IrPt12Ga3 (P4/mmm)

IrPt12Ga3 was built from RuNi12Ga3 (P4/mmm) by replacing Ru by Ir, then replacing Ni by Pt.

How was it computed?
GPAW relaxed the cell in PBEsol, with GPAW's PBE PAW data sets, plane waves to 650 eV, Gaussian smearing of 0.1 eV. A copy was also relaxed with the machine-learned potential SevenNet-0.

Computing times, on virtual CPUs of a shared Intel Xeon server
Method | k-points | One run
PBEsol (GPAW) | 9×9×2 | 13 min on 8 CPUs
r2SCAN (VASP) | 9×9×2 | not given
SevenNet-0 | n/a | under 1 s on 1 CPU
One run is the wall time to compute the 16-atom cell from scratch, at fixed geometry with those k-points, plus any analysis of its bands, orbitals and charges, which differs between methods.

The density of states is a broadened average over interpolated bands, and can be 20% or more from the value at the Fermi level itself. The spins were started parallel, and another order may lie lower. A review of the runs doubts the spin moment per atom from r2SCAN (VASP), as a missing or small moment may come from starting with too little spin, or none.

Where are the atoms?
The crystal is tetragonal, P4/mmm (No. 123), with a = 3.902 Å, c = 15.544 Å. Its sites are Pt 1a (0, 0, 0), 1b (0, 0, 1/2), 2g (0, 0, 0.2498), 4i (0, 1/2, 0.1257), 4i (0, 1/2, 0.3750); Ga 1d (1/2, 1/2, 1/2), 2h (1/2, 1/2, 0.2527); Ir 1c (1/2, 1/2, 0).

What does the calculation predict?
Property | PBEsol | SevenNet-0
Formation energy (eV/atom) | −0.304 | −0.309
Spin moment per atom (μB) | 0.05 | n/a
Volume per atom (Å³) | 14.79 | 15.38
Bulk modulus (GPa) | n/a | 229
Density of states within 0.4 eV of E_F (states/eV per atom) | 0.85 | n/a

It has no band gap in PBEsol, and the states at the Fermi level are mainly Pt d.

What is known of its stability?
At 0 K, SevenNet-0 finds it unstable, with imaginary vibration in a supercell of 64 atoms (down to 46i cm⁻¹).